Relaxed structures: ScPtSn

Films of ScPtSn were cut with (10-10) or (11-20) faces. Each has the bulk's composition, and bare surfaces. The in-plane lattice was held at the bulk's, and all atoms relaxed.

ScPtSn (P63mc), relaxed in PBEsol:
{"group": "P6_3mc", "cell": {"a": 4.498, "c": 6.67}, "sites": [["Pt", "2b", "1/3", "2/3", 0.1859], ["Sc", "2a", 0, 0, 0.0006], ["Sn", "2b", "1/3", "2/3", 0.7703]]}

ScPtSn (P63mc), relaxed in r2SCAN+SOC:
{"group": "P6_3mc", "cell": {"a": 4.481, "c": 6.937}, "sites": [["Pt", "2b", "1/3", "2/3", 0.1757], ["Sc", "2a", 0, 0, 0.005], ["Sn", "2b", "1/3", "2/3", 0.776]]}

The (10-10) surface of ScPtSn (P63mc), 7.8 Å film, relaxed in r2SCAN:
12
Lattice="4.4876 0 0 0 6.9337 0 0 0 19.4927" pbc="T T F"
Sn 0 5.205 6.383
Pt 0 2.563 6.655
Sc 2.244 3.47 7.815
Sc 2.244 6.744 7.928
Sn 0 1.403 9.014
Pt 0 5.483 9.164
Pt 2.244 2.016 10.329
Sn 2.244 4.869 10.479
Sc 0 3.278 11.565
Sc 0 0.003 11.678
Pt 2.244 6.03 12.838
Sn 2.244 1.739 13.109

The (10-10) surface of ScPtSn (P63mc), 7.8 Å film, relaxed in PBEsol:
12
Lattice="4.4982 0 0 0 6.6705 0 0 0 19.4927" pbc="T T F"
Sn 0 5.008 6.365
Pt 0 2.333 6.667
Sc 2.249 3.34 7.746
Sc 2.249 6.576 7.794
Sn 0 1.395 9.1
Pt 0 5.273 9.109
Pt 2.249 1.938 10.383
Sn 2.249 4.73 10.393
Sc 0 0.004 11.747
Sc 0 3.241 11.699
Pt 2.249 5.668 12.826
Sn 2.249 1.673 13.128

The (10-10) surface of ScPtSn (P63mc), 7.8 Å film, relaxed in r2SCAN+SOC:
12
Lattice="4.4812 0 0 0 6.9373 0 0 0 19.4927" pbc="T T F"
Sn 0 5.183 6.375
Pt 0 2.54 6.67
Sc 2.241 3.467 7.817
Sc 2.241 6.766 7.894
Sn 0 1.413 9.035
Pt 0 5.512 9.142
Pt 2.241 2.043 10.35
Sn 2.241 4.882 10.457
Sc 0 3.298 11.599
Sc 0 6.936 11.676
Pt 2.241 6.009 12.823
Sn 2.241 1.714 13.118

The (11-20) surface of ScPtSn (P63mc), 9.0 Å film, relaxed in r2SCAN:
24
Lattice="6.9337 0 0 0 7.7727 0 0 0 19.7474" pbc="T T F"
Sn 1.588 1.328 6.192
Sn 5.055 6.445 6.192
Pt 5.674 1.251 6.716
Pt 2.208 6.521 6.716
Sc 0.023 3.795 6.758
Sc 3.489 3.978 6.758
Sc 6.924 0.014 8.577
Sc 3.457 7.759 8.577
Pt 2.201 2.544 8.657
Pt 5.668 5.229 8.657
Sn 4.991 2.634 8.884
Sn 1.525 5.138 8.884
Sn 1.525 1.252 10.864
Sn 4.991 6.521 10.864
Pt 5.668 1.343 11.09
Pt 2.201 6.43 11.09
Sc 3.457 3.872 11.17
Sc 6.924 3.9 11.17
Sc 3.489 0.091 12.989
Pt 2.208 2.635 13.031
Pt 5.674 5.138 13.031
Sc 0.023 7.681 12.989
Sn 5.055 2.559 13.555
Sn 1.588 5.214 13.555

The (11-20) surface of ScPtSn (P63mc), 9.0 Å film, relaxed in PBEsol:
24
Lattice="6.6705 0 0 0 7.7911 0 0 0 19.7474" pbc="T T F"
Sn 1.586 1.325 6.13
Sn 4.921 6.466 6.13
Pt 5.375 1.294 6.692
Sc 0.057 3.826 6.742
Sc 3.392 3.965 6.742
Pt 2.04 6.497 6.692
Sc 0.032 0.011 8.497
Sc 3.368 7.78 8.497
Pt 2.026 2.526 8.626
Pt 5.361 5.265 8.626
Sn 4.843 2.662 8.904
Sn 1.507 5.129 8.904
Sn 1.507 1.234 10.843
Sn 4.843 6.557 10.843
Pt 5.361 1.37 11.122
Pt 2.026 6.422 11.122
Sc 0.032 3.906 11.251
Sc 3.368 3.885 11.251
Sc 3.392 0.07 13.006
Sc 0.057 7.721 13.006
Pt 2.04 2.602 13.055
Pt 5.375 5.189 13.055
Sn 4.921 2.571 13.617
Sn 1.586 5.22 13.617

The (11-20) surface of ScPtSn (P63mc), 9.0 Å film, relaxed in r2SCAN+SOC:
24
Lattice="6.9373 0 0 0 7.7617 0 0 0 19.7474" pbc="T T F"
Sn 1.584 1.318 6.198
Sn 5.052 6.443 6.198
Pt 5.678 1.255 6.718
Pt 2.209 6.507 6.718
Sc 0.028 3.788 6.763
Sc 3.497 3.974 6.763
Sc 6.925 0.015 8.58
Sc 3.457 7.747 8.58
Pt 2.204 2.544 8.655
Pt 5.673 5.218 8.655
Sn 4.994 2.627 8.887
Sn 1.525 5.134 8.887
Sn 1.525 1.253 10.86
Sn 4.994 6.508 10.86
Pt 5.673 1.337 11.093
Pt 2.204 6.425 11.093
Sc 3.457 3.866 11.167
Sc 6.925 3.896 11.167
Sc 3.497 0.093 12.984
Pt 2.209 2.626 13.029
Pt 5.678 5.136 13.029
Sc 0.028 7.669 12.984
Sn 5.052 2.562 13.549
Sn 1.584 5.199 13.549
